Relaxed structures: Zn6P3As

In Zn6P3As, every Zn atom was replaced by Cu or Cd. Each began in the structure of Zn6P3As, and the atoms and the lattice relaxed within its symmetry.

Cd6P3As (R-3m), unstable to distortion according to a learned potential, relaxed in PBEsol (VASP):
{"group": "R-3m", "cell": {"a": 8.856, "c": 10.526}, "sites": [["As", "3b", 0, 0, 0.5], ["Cd", "18h", 0.0089, 0.5044, 0.7549], ["P", "9d", 0, 0.5, 0.5]]}
